PrNiP4 (Pbam)

The starting structure is that of HoMnB4 (Pbam), with Ho replaced by Pr, Mn replaced by Ni, and B replaced by P.

VASP relaxed the atoms and the lattice in PBE, with PBE PAW potentials (P, Ni_pv, Pr_3), a 520 eV cutoff, Gaussian smearing of 0.1 eV and 4×2×7 k-points along the computed cell's own vectors. The spins are collinear and spin–orbit coupling is left out, so no moment has an orbital part. An atom's moment is the part within a sphere round it, so the atoms' moments needn't add up to the cell's.

Computing times, on virtual CPUs of a shared Intel Xeon server
Method | k-points | Work | Runs | Total CPU time
PBE (VASP) | 4×2×7 | 1 cell of 24 atoms, relaxed | 6 | 7.3 h
A total includes any relaxation, mostly from another method's geometry, and further runs for band edges, spin states, other properties or references, whose cells and meshes can differ.

The atoms moved far, or the cell changed much in shape, as it relaxed. So its bonds may not be those of the starting structure. The 4f electrons of Pr are frozen in the core, as in Pr³⁺, so no computed moment includes theirs. By Hund's rules the free ion has 3.2 μB, from spin and orbit together, and a crystal's field can lower that. The PBE formation energy is against the pure elements, each relaxed by the same method, and has no fitted corrections. In a test on known compounds, such values lay typically 0.05 eV per atom from measured enthalpies, and over 0.18 in one case of ten. It doesn't show whether the crystal is stable against other compounds.

The crystal is orthorhombic (Pbam). Its 24-atom cell in POSCAR format:
PrNiP4
1.0
7.5018 0 0
0 16.8448 0
0 0 3.7214
P Ni Pr
16 4 4
Direct
0.1945 0.1349 0
0.8055 0.8651 0
0.6945 0.3651 0
0.3055 0.6349 0
0.0236 0.2425 0
0.9764 0.7575 0
0.5236 0.2575 0
0.4764 0.7425 0
0.9981 0.4356 0
0.0019 0.5644 0
0.4981 0.0644 0
0.5019 0.9356 0
0.9557 0.0597 0
0.0443 0.9403 0
0.4557 0.4403 0
0.5443 0.5597 0
0.8568 0.3917 0.5
0.1432 0.6083 0.5
0.3568 0.1083 0.5
0.6432 0.8917 0.5
0.7551 0.1758 0.5
0.2449 0.8242 0.5
0.2551 0.3242 0.5
0.7449 0.6758 0.5

Spin moments in μB, without the 4f electrons of Pr, in the same order of atoms:
PBE: 0.00 0.00 0.00 0.00 0.00 0.00 0.00 0.00 0.00 0.00 0.00 0.00 0.00 0.00 0.00 0.00 0.00 0.00 0.00 0.00 0.00 0.00 0.00 0.00

Net spin moment of the 24-atom cell, without the 4f electrons of Pr: PBE gives 0.00 μB
Formation energy: PBE gives −0.501 eV/atom
Volume: PBE gives 19.59 Å³ per atom

In PBE the state given has no atom with a moment of 0.1 μB or more, and no gap or one of under 0.1 eV. Its spins started with sizes of 1.5 μB on Ni. The crystal was first relaxed from a start with parallel spins, and two other patterns of signs were then tried at that geometry. Both ended with much the same moments as the first. An order that wasn't tried may lie lower. The relaxation kept the symmetry of the atoms and their starting spins. Any distortions of under 0.02 Å were then averaged out.